Relaxed structures from a DFT study of vanadium (V, which isn't a vacancy) on Ge's site in GeSe2 (I-42d)

They can include metastable forms and reference structures, such as a clean host or a free molecule. Learned potentials proposed many of the starting structures, and made any amorphous part.

A periodic cell (Ge31Se64V, net moment 1 μB), relaxed in r2SCAN+rVV10:
96
Lattice="0 -11.5864 -9.6418 -11.5864 0 -9.6418 11.5864 0 -9.6418" pbc="T T T"
Se -1.445 -10.106 -25.311
Se -4.326 -10.135 -22.899
Se 1.457 -10.141 -22.913
Se -1.463 -7.23 -22.892
Ge 8.657 -11.575 -21.707
Se -1.447 -10.151 -20.493
Se -7.249 -10.145 -20.476
Se 4.338 -10.149 -20.492
Se -4.345 -7.225 -20.489
Se 1.448 -7.236 -20.506
Se -1.439 -4.355 -20.489
Ge -5.784 -11.582 -19.29
Ge -5.794 -5.792 -19.279
Ge 0.007 -5.803 -19.291
Se -10.19 -10.162 -18.083
Se -4.355 -10.137 -18.076
Se 1.436 -10.139 -18.08
Se 7.233 -10.148 -18.089
Se -7.234 -7.246 -18.081
Se -1.436 -7.243 -18.083
Se 4.366 -7.241 -18.085
Se -4.353 -4.334 -18.088
Se 1.443 -4.343 -18.101
Se -1.393 -1.432 -18.087
Ge -5.797 -8.692 -16.872
Ge -0.002 -8.693 -16.874
Ge 5.808 -8.685 -16.882
Ge -0.008 -2.932 -16.87
Ge 5.78 -2.898 -16.881
Se -7.252 -10.125 -15.67
Se -1.448 -10.128 -15.663
Se 4.355 -10.122 -15.687
Se 1.447 -7.254 -15.672
Se -4.349 -7.247 -15.677
Se 7.244 -7.245 -15.665
Se -7.239 -4.338 -15.68
Se 4.343 -4.342 -15.67
Se -4.333 -1.464 -15.667
Se 1.439 -1.487 -15.665
Se -10.154 -7.224 -15.634
Se -1.432 -4.368 -15.633
Ge -8.695 -8.68 -14.468
Ge -2.91 -8.692 -14.468
Ge 2.908 -8.688 -14.478
Ge 8.694 -8.68 -14.458
Ge -8.674 -2.891 -14.468
Ge -2.89 -2.909 -14.467
Ge 2.893 -2.91 -14.458
Se -4.366 -10.145 -13.295
Se 1.487 -10.139 -13.267
Se -1.467 -7.252 -13.261
Se -7.249 -7.24 -13.262
Se 4.34 -7.239 -13.266
Se -10.117 -4.332 -13.26
Se -4.336 -4.344 -13.255
Se 7.245 -4.34 -13.263
Se -7.222 -1.435 -13.298
Se -1.456 -1.447 -13.272
Se 4.327 -1.45 -13.264
Se 1.461 -4.355 -13.246
Ge -8.689 -5.792 -12.058
Ge -2.895 -5.794 -12.055
Ge 8.683 -5.782 -12.05
Ge -8.66 -0.009 -12.064
Ge -2.891 -0.004 -12.057
Ge 2.892 0 -12.058
Ge 2.9 -5.805 -12.048
Se -1.427 -10.189 -10.856
Se -4.34 -7.233 -10.851
Se -1.448 -4.352 -10.854
Se -10.165 -1.393 -10.855
Se -4.341 -1.44 -10.853
Se 1.446 -1.439 -10.854
Se 1.437 -7.236 -10.847
Se -7.249 -4.353 -10.848
Se 4.34 -4.36 -10.843
Se 7.241 -1.44 -10.841
Ge -5.792 -5.792 -9.656
V -0.003 -11.584 -9.648
Ge -0.004 -5.788 -9.645
Ge 0.002 -0.001 -9.645
Ge 5.785 -0.003 -9.647
Se -1.441 -7.247 -8.453
Se -4.364 -4.34 -8.445
Se 1.435 -4.343 -8.439
Se -7.233 -1.435 -8.446
Se -1.434 -1.445 -8.434
Se 4.355 -1.445 -8.429
Ge 0.009 -8.663 -7.227
Ge 0.002 -2.894 -7.228
Ge 5.797 -2.893 -7.23
Se -1.451 -4.331 -6.029
Se -4.359 -1.458 -6.041
Se 1.447 -1.456 -6.018
Ge -2.909 -2.893 -4.835
Se -1.487 -1.441 -3.629

A periodic cell (Ge31Se64V, charge -3, net moment 2 μB), relaxed in r2SCAN+rVV10:
96
Lattice="0 -11.5864 -9.6418 -11.5864 0 -9.6418 11.5864 0 -9.6418" pbc="T T T"
Se -1.41 -10.179 -25.4
Ge 2.872 -8.697 -24.093
Se -4.315 -10.155 -22.918
Se 1.479 -10.208 -22.92
Se -1.46 -7.324 -22.94
Ge -2.888 -5.887 -21.723
Ge 2.898 -5.814 -21.663
Ge 8.763 -11.522 -21.556
Se -7.189 -10.186 -20.494
Se -1.445 -10.164 -20.469
Se -4.356 -7.278 -20.477
Se 1.456 -7.264 -20.472
Se -1.444 -4.46 -20.53
Se 4.253 -10.159 -20.419
Ge -5.804 -5.814 -19.285
Ge 5.813 -5.812 -19.26
Ge 0.012 -5.827 -19.247
V 0.024 -0.265 -18.874
Se -1.852 -1.848 -18.578
Se -10.118 -9.817 -18.347
Se 1.445 -10.154 -18.072
Se 7.232 -10.192 -18.069
Se -7.229 -7.269 -18.065
Se -1.441 -7.304 -18.082
Se 4.362 -7.266 -18.076
Se -4.345 -4.385 -18.08
Se -4.362 -10.161 -18.033
Se 1.288 -4.339 -17.96
Ge -0.389 -2.813 -17.078
Ge 5.781 -8.739 -16.879
Ge -5.771 -2.921 -16.876
Ge -5.789 -8.693 -16.836
Ge 0.004 -8.718 -16.85
Ge 5.822 -2.978 -16.811
Se 0.839 -0.879 -16.621
Se 4.322 -10.148 -15.655
Se -4.308 -7.258 -15.66
Se 1.454 -7.272 -15.659
Se 7.213 -7.298 -15.668
Se -7.23 -4.351 -15.667
Se -7.226 -10.126 -15.624
Se -1.442 -10.144 -15.634
Se -4.351 -1.505 -15.618
Se -10.191 -7.23 -15.548
Se 4.497 -4.366 -15.516
Se -1.403 -4.349 -15.512
Ge 2.72 -2.746 -14.817
Ge 8.722 -8.758 -14.552
Ge -2.89 -8.706 -14.417
Ge 2.884 -8.713 -14.414
Ge -2.924 -2.961 -14.409
Ge -8.647 -2.901 -14.43
Ge 8.725 -2.877 -14.406
Se 1.506 -4.378 -13.357
Se -4.295 -10.19 -13.261
Se 7.284 -4.408 -13.281
Se 4.313 -1.557 -13.265
Se -7.227 -1.408 -13.289
Se 1.456 -10.142 -13.19
Se -7.256 -7.277 -13.215
Se 4.319 -7.273 -13.215
Se -1.445 -7.244 -13.239
Se -10.102 -4.337 -13.225
Se -1.481 -1.486 -13.225
Se -4.362 -4.36 -13.146
Ge 2.858 -5.743 -12.084
Ge 2.968 -0.07 -12.112
Ge -2.883 -5.822 -12.007
Ge -8.716 -0.057 -11.979
Ge -2.895 -0.006 -12.041
Se 7.101 -1.4 -11.003
Se 4.402 -4.361 -10.886
Se 1.449 -1.458 -10.887
Se -4.339 -7.269 -10.821
Se 1.536 -7.233 -10.769
Se -7.277 -4.381 -10.773
Se -1.407 -4.383 -10.847
Se -10.115 -1.445 -10.75
Se -4.323 -1.439 -10.797
Se -1.349 -10.275 -10.64
Ge 0.033 -0.028 -9.658
Ge 5.767 -0.009 -9.663
Ge 0.026 -5.825 -9.615
Ge -5.81 -0.033 -9.583
Se -4.317 -4.34 -8.483
Se 1.457 -4.323 -8.448
Se -7.219 -1.496 -8.361
Se 4.363 -1.467 -8.413
Se -1.406 -1.44 -8.407
Se -1.437 -7.134 -8.31
Ge 0.077 -8.677 -7.284
Ge 0.022 -2.909 -7.208
Se -1.431 -4.328 -5.993
Se -4.28 -1.487 -6.044
Se 1.464 -1.477 -5.986
Se -1.452 -1.468 -3.507

A periodic cell (Ge15Se32V, charge -3, net moment 2 μB), relaxed in r2SCAN+rVV10 with forces of up to 0.11 eV/Å left:
48
Lattice="-11.5864 0 0 0 -11.5864 0 -5.7932 -5.7932 9.6418" pbc="T T T"
V -11.597 -11.581 0.098
Ge -5.814 -5.765 0.093
Se -4.431 -10.111 1.083
Se -1.363 -7.196 1.137
Se -10.234 -4.358 1.103
Se -7.162 -1.409 1.108
Se -10.085 -10.019 1.167
Se -4.333 -4.309 1.247
Se -1.54 -1.522 1.169
Se -7.283 -7.212 1.274
Ge -5.891 -8.768 2.423
Ge -11.435 -8.562 2.397
Ge -11.772 -2.997 2.376
Ge -5.713 -2.764 2.427
Se -10.178 -13.106 3.401
Se -12.987 -10.04 3.461
Se -4.313 -7.318 3.459
Se -7.246 -4.238 3.492
Se -4.326 -13.013 3.731
Se -7.259 -10.065 3.789
Se -10.126 -7.18 3.763
Se -13.081 -4.32 3.782
Ge -2.853 -8.681 4.74
Ge -8.742 -2.858 4.721
Ge -14.514 -14.464 5.2
Ge -8.704 -8.608 5.178
Se -12.76 -12.665 5.889
Se -10.417 -10.411 5.891
Se -6.99 -6.864 5.934
Se -4.643 -4.689 5.94
Se -7.361 -13.016 5.993
Se -4.265 -10.115 5.981
Se -13.088 -7.21 5.978
Se -10.105 -4.314 5.965
Ge -8.886 -11.625 7.188
Ge -14.306 -11.484 7.171
Ge -14.672 -5.903 7.226
Ge -8.518 -5.607 7.214
Se -13.098 -15.946 8.235
Se -15.868 -12.985 8.209
Se -10.08 -7.147 8.218
Se -7.301 -10.174 8.257
Se -10.124 -13.043 8.638
Se -13.096 -10.076 8.642
Se -7.358 -15.831 8.693
Se -15.834 -7.303 8.678
Ge -11.594 -5.761 9.448
Ge -5.788 -11.589 9.461

A periodic cell (Ge31Se64V, charge -3, net moment 2 μB), relaxed in r2SCAN+rVV10:
96
Lattice="0 -11.5864 -9.6418 -11.5864 0 -9.6418 11.5864 0 -9.6418" pbc="T T T"
Se -1.41 -10.118 -25.346
Ge -2.895 -8.729 -24.136
Se -4.35 -10.162 -22.925
Se 1.47 -10.132 -22.887
Se -1.534 -7.278 -22.864
Ge -2.906 -11.584 -21.7
Ge 2.887 -5.771 -21.663
Se -7.327 -10.16 -20.652
Se -1.565 -4.375 -20.619
Se -1.444 -10.162 -20.49
Se 4.368 -10.2 -20.481
Se 1.393 -7.203 -20.513
Se -4.337 -7.284 -20.313
Ge -5.888 -11.531 -19.356
Ge -0.11 -5.775 -19.344
Ge -5.798 -5.794 -19.208
Ge 5.789 -5.802 -19.218
V -0.002 -0.003 -19.197
Se -10.089 -10.065 -18.077
Se -4.417 -10.144 -18.108
Se 1.441 -10.145 -18.061
Se 7.214 -10.139 -18.11
Se -1.455 -7.293 -18.134
Se 1.34 -4.416 -18.062
Se -1.502 -1.531 -18.078
Se -7.264 -7.247 -18.029
Se 4.329 -7.241 -18.03
Se -4.328 -4.345 -18.031
Ge -11.495 -8.669 -16.867
Ge -5.806 -8.689 -16.855
Ge -5.786 -2.906 -16.853
Ge -0.098 -2.934 -16.872
Ge 5.7 -8.795 -16.841
Ge 0.051 -8.629 -16.844
Se -1.481 -10.082 -15.755
Se 7.249 -7.343 -15.762
Se 4.333 -4.255 -15.767
Se -4.349 -7.245 -15.671
Se -7.244 -4.352 -15.673
Se 1.401 -1.485 -15.706
Se -7.214 -10.11 -15.589
Se 4.279 -10.129 -15.568
Se 1.483 -7.311 -15.562
Se -4.378 -1.488 -15.584
Se -10.179 -7.202 -15.529
Se -1.417 -4.397 -15.532
Ge -2.898 -8.688 -14.465
Ge -8.692 -2.912 -14.46
Ge 2.892 -2.868 -14.496
Ge -8.68 -8.655 -14.424
Ge -2.907 -2.941 -14.421
Ge 2.876 -8.732 -14.066
Ge 8.705 -2.861 -14.094
Se 4.621 -6.917 -13.394
Se 6.978 -4.65 -13.386
Se 1.161 -10.513 -13.298
Se -4.293 -10.141 -13.259
Se -1.453 -7.249 -13.253
Se -10.141 -4.349 -13.252
Se -7.301 -1.456 -13.257
Se 4.348 -1.432 -13.289
Se -7.239 -7.237 -13.185
Se -4.349 -4.357 -13.178
Se 1.534 -4.315 -13.221
Se -1.471 -1.465 -13.242
Ge 8.5 -5.86 -12.092
Ge 3.091 -5.734 -12.094
Ge 2.904 -0.014 -12.06
Ge -2.725 -11.463 -12.009
Ge -2.893 -5.83 -12.019
Ge -8.877 -0.14 -12.01
Se 1.565 -7.225 -10.986
Se 7.31 -1.434 -11.005
Se -1.398 -4.398 -10.87
Se 1.441 -1.437 -10.852
Se -4.342 -7.244 -10.783
Se -7.254 -4.36 -10.781
Se -4.375 -1.398 -10.843
Se 4.326 -4.302 -10.664
Se -1.566 -10.058 -10.562
Se -10.03 -1.541 -10.555
Ge 0.111 -5.827 -9.709
Ge 5.879 -0.062 -9.702
Ge 0 -0.007 -9.612
Se 1.452 -4.308 -8.493
Se -7.22 -1.448 -8.47
Se 4.407 -1.447 -8.455
Se -1.338 -7.186 -8.423
Se -4.34 -4.351 -8.399
Se -1.445 -1.453 -8.42
Ge -0.052 -2.969 -7.208
Ge -5.712 -2.802 -7.206
Se 1.472 -1.52 -6.108
Se -1.492 -4.287 -5.929
Se -4.289 -1.462 -5.934
Se -1.183 -1.11 -3.655

A periodic cell (Ge15Se32V, charge -3, net moment 2 μB), relaxed in r2SCAN+rVV10 with forces of up to 0.15 eV/Å left:
48
Lattice="-11.5864 0 0 0 -11.5864 0 -5.7932 -5.7932 9.6418" pbc="T T T"
Se -7.137 -7.123 1.033
Se -10.209 -4.461 1.024
Se -4.33 -10.141 1.091
Se -1.481 -1.538 1.056
Se -10.167 -10.065 1.247
Se -1.538 -7.189 1.398
Se -7.153 -1.392 1.387
Se -4.224 -4.372 1.464
Ge -11.665 -2.984 2.246
Ge -5.759 -8.63 2.278
Ge -11.592 -8.664 2.454
Ge -5.698 -2.875 2.535
Se -10.18 -13.115 3.405
Se -7.226 -10.046 3.476
Se -4.315 -7.299 3.607
Se -12.993 -4.353 3.639
Se -7.232 -4.327 3.637
Se -13.009 -10.144 3.664
Se -10.167 -7.172 3.655
Se -4.312 -13.007 3.777
Ge -8.62 -8.597 4.742
Ge -8.781 -2.901 4.747
Ge -14.351 -14.422 4.923
Ge -2.958 -8.801 4.889
Se -10.062 -10.12 5.842
Se -7.315 -13.004 5.858
Se -13.056 -7.235 5.902
Se -4.229 -4.372 6.016
Se -10.161 -4.32 6.017
Se -4.299 -10.242 6.11
Se -7.269 -7.192 6.058
Se -13.071 -13.023 6.246
Ge -8.686 -11.552 7.136
Ge -14.454 -5.874 7.252
Ge -8.706 -5.721 7.341
Ge -14.493 -11.572 7.766
Se -16.428 -13.304 8.232
Se -12.524 -9.725 8.316
Se -10.26 -7.346 8.32
Se -13.006 -15.983 8.437
Se -7.172 -15.817 8.358
Se -10.091 -12.913 8.447
Se -7.287 -10.167 8.42
Se -15.835 -7.258 8.506
V -17.363 -17.334 9.62
Ge -5.921 -11.771 9.563
Ge -11.459 -11.307 9.595
Ge -11.579 -5.873 9.617

A periodic cell (Ge31Se64V, charge -3, net moment 2 μB), relaxed in r2SCAN+rVV10 with forces of up to 0.13 eV/Å left:
96
Lattice="0 -11.5864 -9.6418 -11.5864 0 -9.6418 11.5864 0 -9.6418" pbc="T T T"
Ge 0.006 -8.691 -26.451
Se -1.439 -10.146 -25.225
Ge -2.887 -8.704 -24.049
Se 1.5 -10.096 -22.86
Se -1.43 -7.24 -22.89
Se -4.337 -10.101 -22.792
Ge 2.944 -11.584 -21.704
Ge -2.832 -5.745 -21.701
Se -7.235 -10.158 -20.53
Se 1.475 -7.193 -20.476
Se -1.372 -4.292 -20.525
Se -1.442 -10.152 -20.445
Se 4.358 -10.169 -20.437
Se -4.262 -7.102 -20.423
Ge -5.83 -11.584 -19.279
Ge 0.052 -11.584 -19.288
Ge 5.816 -5.816 -19.271
Ge 0.028 -5.743 -19.276
Se -7.26 -7.081 -18.325
Se -4.428 -10.078 -18.109
Se 1.461 -10.124 -18.057
Se 7.273 -10.14 -18.113
Se -1.406 -7.229 -18.108
Se -1.452 -1.473 -18.127
Se -10.156 -10.101 -17.993
Se 4.39 -7.249 -18.04
Se 1.439 -4.331 -18.022
Se -4.216 -4.35 -17.881
Ge -5.891 -8.537 -17.029
Ge 0.024 -8.655 -16.852
Ge 5.815 -8.739 -16.853
Ge -0.044 -2.842 -16.87
Ge -5.703 -2.875 -16.817
Ge 5.779 -2.911 -16.828
Se -4.377 -7.203 -15.79
Se -1.483 -10.098 -15.732
Se 4.299 -10.098 -15.67
Se -7.246 -10.012 -15.75
Se -7.192 -4.339 -15.678
Se 1.495 -1.484 -15.68
Se 7.215 -7.289 -15.603
Se -10.184 -7.204 -15.566
Se 1.441 -7.237 -15.605
Se -1.357 -4.33 -15.556
Se 4.381 -4.346 -15.579
Se -4.302 -1.441 -15.554
Ge -3.008 -8.696 -14.548
Ge -8.683 -8.639 -14.466
Ge -8.632 -2.903 -14.483
Ge 2.95 -8.615 -14.351
Ge 2.836 -2.969 -14.366
Ge -2.857 -2.92 -14.404
Se -4.395 -10.182 -13.359
Se -1.552 -7.245 -13.381
Se 1.486 -10.185 -13.319
Se -10.082 -4.319 -13.251
Se 7.371 -4.307 -13.346
Se -7.22 -1.418 -13.314
Se 4.333 -1.399 -13.349
Se -7.222 -7.236 -13.231
Se -4.349 -4.343 -13.24
Se -1.442 -1.473 -13.162
Se 4.28 -7.201 -13.098
Se 1.527 -4.391 -13.094
Ge -2.931 -5.833 -12.065
Ge -8.705 -0.044 -12.051
Ge -2.906 -11.493 -11.986
Ge -8.657 -5.774 -12.043
Ge -2.895 -0.006 -12.004
Ge 2.903 -5.796 -11.495
Se 0.918 -7.549 -11.064
Se 4.854 -3.962 -11.008
Se 7.156 -1.498 -10.965
Se -1.415 -10.017 -10.907
Se -4.374 -7.279 -10.857
Se 1.494 -1.437 -10.86
Se -1.538 -4.453 -10.774
Se -7.229 -4.362 -10.814
Se -10.072 -1.425 -10.769
Se -4.336 -1.439 -10.791
Ge -0.094 -6.024 -9.684
Ge 5.892 -5.514 -9.698
V 0 -11.515 -9.647
Ge 5.836 -0.052 -9.642
Se 1.48 -4.478 -8.659
Se -1.348 -1.5 -8.471
Se -4.36 -4.339 -8.424
Se -7.241 -1.452 -8.397
Se 4.423 -1.385 -8.294
Se -1.514 -7.182 -8.176
Ge 0.116 -3.025 -7.366
Se -1.392 -4.332 -6.087
Se -4.298 -1.459 -6.071
Se 1.494 -1.542 -6.125
Ge -2.771 -2.83 -4.861
Se -1.434 -1.356 -3.603

A periodic cell (Ge15Se32V, charge +1), relaxed in HSE06:
48
Lattice="-11.5864 0 0 0 -11.5864 0 -5.7932 -5.7932 9.6418" pbc="T T T"
Ge -5.794 -11.583 0.013
Ge -5.798 -5.789 0.003
V -11.581 -0.017 0.002
Se -10.236 -10.163 1.139
Se -4.361 -10.147 1.21
Se -1.441 -7.27 1.165
Se -7.221 -7.248 1.201
Se -10.153 -4.337 1.169
Se -4.373 -4.343 1.207
Se -7.228 -1.442 1.198
Se -1.367 -1.422 1.156
Ge -11.628 -8.666 2.436
Ge -5.789 -8.684 2.402
Ge -11.558 -2.936 2.425
Ge -5.798 -2.89 2.401
Se -10.141 -13.063 3.617
Se -4.337 -13.044 3.592
Se -13.024 -10.117 3.646
Se -7.245 -10.103 3.606
Se -10.162 -7.264 3.617
Se -4.333 -7.268 3.609
Se -13.06 -4.328 3.584
Se -7.241 -4.308 3.618
Ge -8.68 -14.473 4.832
Ge -14.488 -8.687 4.834
Ge -8.691 -8.69 4.816
Ge -2.902 -2.884 4.799
Se -13.058 -13.052 6.025
Se -10.115 -10.136 6.019
Se -4.327 -10.133 6.035
Se -13.042 -7.245 6.041
Se -7.262 -7.231 6.008
Se -4.324 -4.354 5.992
Se -10.117 -4.332 6.037
Se -7.259 -13.049 6.052
Ge -14.482 -11.594 7.225
Ge -8.693 -11.579 7.231
Ge -14.444 -5.751 7.189
Ge -8.713 -5.816 7.207
Se -15.935 -13.016 8.431
Se -10.132 -12.997 8.443
Se -13.038 -10.17 8.429
Se -7.229 -10.158 8.428
Se -7.193 -16.024 8.492
Se -13.046 -15.943 8.461
Se -10.111 -7.216 8.47
Se -15.935 -7.14 8.496
Ge -5.796 -11.592 9.628

A periodic cell (Ge15Se32V, net moment 1 μB), relaxed in HSE06:
48
Lattice="-11.5864 0 0 0 -11.5864 0 -5.7932 -5.7932 9.6418" pbc="T T T"
Ge -5.805 -11.573 0.012
Ge -5.8 -5.788 0.002
Se -10.214 -10.168 1.2
Se -4.364 -10.147 1.223
Se -7.22 -7.25 1.2
Se -1.436 -7.242 1.175
Se -10.16 -4.346 1.174
Se -4.376 -4.335 1.202
Se -7.236 -1.438 1.207
Se -1.401 -1.435 1.186
Ge -11.594 -8.665 2.4
Ge -5.789 -8.683 2.416
Ge -11.597 -2.92 2.388
Ge -5.804 -2.886 2.408
Se -10.141 -13.073 3.581
Se -4.343 -13.05 3.603
Se -13.03 -10.087 3.619
Se -7.234 -10.098 3.634
Se -4.344 -7.253 3.62
Se -10.159 -7.241 3.616
Se -13.033 -4.337 3.615
Se -7.239 -4.311 3.627
Ge -8.709 -14.48 4.819
Ge -14.478 -8.672 4.832
Ge -8.71 -8.675 4.809
Ge -2.893 -2.895 4.799
Se -13.052 -13.037 6.008
Se -7.279 -13.036 6.019
Se -10.133 -10.137 6.005
Se -4.32 -10.142 6.012
Se -13.032 -7.226 6.014
Se -7.294 -7.234 6.026
Se -10.144 -4.345 6.003
Se -4.305 -4.343 6.013
Ge -14.482 -11.594 7.214
Ge -8.7 -11.574 7.215
Ge -14.459 -5.784 7.221
Ge -8.719 -5.777 7.226
Se -7.219 -15.984 8.431
Se -13.038 -15.937 8.446
Se -15.941 -13.013 8.416
Se -10.133 -12.996 8.441
Se -13.045 -10.168 8.431
Se -7.234 -10.152 8.406
Se -15.953 -7.165 8.418
Se -10.143 -7.201 8.453
Ge -5.799 -11.584 9.619
V -5.805 -5.797 9.631

A periodic cell (Ge15Se32V, charge -1, net moment 2 μB), relaxed in HSE06:
48
Lattice="-11.5864 0 0 0 -11.5864 0 -5.7932 -5.7932 9.6418" pbc="T T T"
Ge -5.794 -11.581 0.002
Ge -5.796 -5.793 0.004
Ge -0.004 -5.797 0
V -0.003 -0.005 0.003
Se -4.364 -10.15 1.228
Se -10.124 -10.059 1.16
Se -7.222 -7.257 1.195
Se -1.415 -7.232 1.225
Se -10.18 -4.363 1.222
Se -4.366 -4.337 1.195
Se -1.478 -1.537 1.154
Se -7.223 -1.445 1.209
Ge -11.523 -8.679 2.386
Ge -5.792 -8.693 2.416
Ge -11.66 -2.91 2.38
Ge -5.794 -2.89 2.409
Se -10.153 -13.072 3.541
Se -4.347 -13.079 3.642
Se -13.007 -10.098 3.576
Se -4.332 -7.27 3.607
Se -7.241 -4.309 3.616
Se -7.232 -10.083 3.664
Se -10.16 -7.231 3.674
Se -13.018 -4.352 3.679
Ge -14.444 -8.689 4.802
Ge -8.693 -8.649 4.848
Ge -14.491 -2.931 4.843
Ge -8.727 -2.887 4.794
Se -13.059 -13.045 6.026
Se -7.285 -13.033 5.989
Se -10.12 -10.134 6.021
Se -4.301 -10.147 5.982
Se -13.015 -7.221 5.963
Se -10.149 -4.355 5.962
Se -7.274 -7.222 6.076
Se -4.313 -4.367 6.075
Ge -14.487 -11.59 7.216
Ge -8.691 -11.585 7.214
Ge -14.467 -5.857 7.247
Ge -8.694 -5.716 7.246
Se -13.014 -15.969 8.408
Se -15.938 -13.009 8.419
Se -10.127 -13.002 8.447
Se -13.045 -10.17 8.441
Se -7.235 -10.169 8.414
Se -10.147 -7.185 8.412
Se -7.311 -15.911 8.476
Se -15.835 -7.251 8.484

A periodic cell (Ge15Se32V, charge -2, net moment 1 μB), relaxed in HSE06:
48
Lattice="-11.5864 0 0 0 -11.5864 0 -5.7932 -5.7932 9.6418" pbc="T T T"
Ge -5.808 -0.045 0.036
Ge -11.555 -5.808 0.067
V -11.505 -0.237 0.336
Se -1.705 -1.761 0.722
Se -10.131 -9.867 1.044
Se -4.358 -10.188 1.234
Se -7.158 -7.25 1.197
Se -4.297 -4.333 1.158
Se -1.416 -7.194 1.307
Se -10.253 -4.329 1.342
Se -7.18 -1.486 1.314
Ge -11.898 -2.847 2.246
Ge -11.518 -8.652 2.44
Ge -5.769 -8.709 2.425
Ge -5.732 -2.973 2.468
Se -10.748 -12.434 2.618
Se -4.248 -13.087 3.605
Se -12.974 -10.11 3.646
Se -7.223 -10.102 3.647
Se -4.329 -7.268 3.617
Se -10.174 -7.238 3.786
Se -12.959 -4.308 3.799
Se -7.07 -4.343 3.757
Ge -8.785 -14.31 4.56
Ge -14.439 -8.671 4.819
Ge -14.495 -14.513 4.907
Ge -8.673 -8.691 4.885
Se -10.011 -10.299 5.998
Se -4.276 -10.139 6.016
Se -13.06 -7.182 6.022
Se -9.963 -4.371 5.992
Se -7.178 -13.239 6.12
Se -13.059 -13.062 6.112
Se -4.345 -4.342 6.141
Se -7.263 -7.332 6.183
Ge -8.54 -11.727 7.203
Ge -14.447 -11.545 7.278
Ge -14.506 -5.817 7.318
Ge -8.652 -5.744 7.324
Se -10.104 -13.046 8.427
Se -7.187 -10.231 8.429
Se -10.239 -7.218 8.361
Se -13.059 -15.972 8.52
Se -15.827 -12.988 8.53
Se -12.982 -10.134 8.479
Se -15.89 -7.267 8.513
Se -7.149 -16.151 8.705
Ge -11.511 -11.594 9.633

A periodic cell (Ge15Se32V, charge -3, net moment 2 μB), relaxed in HSE06:
48
Lattice="-11.5864 0 0 0 -11.5864 0 -5.7932 -5.7932 9.6418" pbc="T T T"
Ge -5.779 -5.698 0.098
Se -1.293 -1.336 0.96
Se -10.138 -10.071 1.051
Se -4.393 -10.012 1.12
Se -1.406 -7.234 1.128
Se -7.259 -7.19 1.208
Se -10.201 -4.454 1.287
Se -4.304 -4.331 1.331
Se -7.085 -1.405 1.307
Ge -11.55 -8.723 2.285
Ge -11.693 -2.822 2.288
Ge -5.866 -8.689 2.399
Ge -5.608 -2.743 2.56
Se -10.055 -13.05 3.42
Se -13.059 -10.122 3.466
Se -4.354 -7.285 3.549
Se -10.232 -7.273 3.642
Se -4.15 -12.957 3.705
Se -7.295 -10.085 3.671
Se -7.117 -4.213 3.676
Se -12.983 -4.127 3.707
Ge -2.847 -8.684 4.732
Ge -8.739 -2.868 4.763
Ge -8.739 -8.632 4.86
Ge -14.503 -14.498 5.253
Se -13.091 -7.107 5.816
Se -12.903 -12.707 5.933
Se -10.174 -4.386 5.855
Se -7.326 -13.034 6.034
Se -10.151 -10.126 6.044
Se -7.283 -7.171 6.031
Se -4.252 -10.028 6.053
Se -4.914 -4.97 6.914
Ge -8.702 -11.553 7.245
Ge -14.354 -11.463 7.229
Ge -8.734 -5.683 7.236
Ge -14.571 -6.149 7.438
Se -13.066 -16.073 8.318
Se -15.867 -12.959 8.298
Se -10.215 -7.204 8.311
Se -7.19 -10.138 8.384
Se -10.11 -12.931 8.546
Se -13.053 -10.042 8.62
Se -7.612 -15.896 8.683
Se -15.483 -7.578 8.986
V -5.561 -5.75 9.181
Ge -17.334 -11.595 9.582
Ge -11.565 -5.769 9.6

A periodic cell (Ge15Se32V, charge -2, net moment 3 μB), relaxed in HSE06:
48
Lattice="-11.5864 0 0 0 -11.5864 0 -5.7932 -5.7932 9.6418" pbc="T T T"
Ge -5.783 -11.582 0.015
Ge -5.791 -5.796 0.002
Ge -0.003 -5.798 0.006
Se -10.123 -10.099 1.139
Se -1.486 -1.485 1.127
Se -7.216 -7.26 1.193
Se -1.394 -7.24 1.231
Se -10.205 -4.353 1.232
Se -4.37 -4.335 1.197
Se -7.199 -1.444 1.242
Se -4.374 -10.15 1.267
Ge -11.473 -8.719 2.346
Ge -11.717 -2.862 2.332
Ge -5.808 -8.699 2.441
Ge -5.777 -2.89 2.438
Se -10.151 -13.057 3.484
Se -13.015 -10.115 3.52
Se -4.339 -7.283 3.622
Se -7.242 -4.306 3.621
Se -4.353 -13.106 3.716
Se -7.242 -10.073 3.711
Se -10.156 -7.243 3.681
Se -13.018 -4.335 3.683
Ge -14.408 -8.703 4.774
Ge -8.766 -2.878 4.757
Ge -8.691 -8.621 4.885
Ge -14.489 -2.968 4.895
Se -12.968 -7.222 5.886
Se -10.201 -4.361 5.875
Se -7.32 -13.022 5.955
Se -4.279 -10.147 5.962
Se -13.061 -13.055 6.057
Se -10.122 -10.114 6.052
Se -7.298 -7.163 6.115
Se -4.286 -4.428 6.137
Ge -14.485 -11.581 7.224
Ge -8.699 -11.59 7.22
Ge -14.415 -5.948 7.273
Ge -8.737 -5.621 7.256
Se -12.988 -15.992 8.396
Se -15.933 -13.005 8.42
Se -7.235 -10.179 8.411
Se -10.159 -7.163 8.389
Se -7.506 -15.77 8.533
Se -10.109 -13.018 8.474
Se -13.055 -10.163 8.469
Se -15.637 -7.375 8.567
V -5.798 -5.79 9.408
